Crystal record: HfIrSi2 (Pmn21)

The starting structure is that of HfSi (Pnma), with half of the Hf replaced by Ir in one ordered arrangement.

Method
VASP relaxed the cell in PBE, with PBE PAW potentials (Si, Hf_pv, Ir), a 450 eV cutoff, Gaussian smearing of 0.1 eV. A copy was also relaxed with the machine-learned potential PET-OMat-S.

Computing times, on virtual CPUs of a shared server
Method | k-points | One run
PBE (VASP) | 10×7×7 | 3.7 min on 1 CPU
PET-OMat-S | n/a | under 1 s on 1 CPU
One run is the wall time to compute the 8-atom cell from scratch, at fixed geometry with those k-points, plus any analysis of its bands, orbitals and charges, which differs between methods.

The density of states is a broadened average over interpolated bands, and can be 20% or more from the value at the Fermi level itself.

Properties
Method | Formation energy (eV/atom) | Volume per atom (Å³) | Bulk modulus (GPa) | Density of states at E_F (states/eV per atom)
PBE | −0.648 | 15.39 | n/a | 0.40
PET-OMat-S | −0.660 | 15.30 | 175 | n/a

It has no band gap in PBE, and the states at the Fermi level are mainly Ir d and Hf d.

Stability
At 0 K, PET-OMat-S finds no imaginary vibration in a supercell of 64 atoms.

Structure
The crystal is orthorhombic (Pmn21). Its primitive cell in fractional coordinates:
a, b, c = 4.039, 5.773, 5.281 Å; α, β, γ = 90°, 90°, 90°
Si 0 0.2386 0.8575
Si 0.5 0.353 0.136
Si 0.5 0.7614 0.3575
Si 0 0.647 0.636
Hf 0 0.0918 0.3571
Hf 0.5 0.9082 0.8571
Ir 0.5 0.3961 0.6494
Ir 0 0.6039 0.1494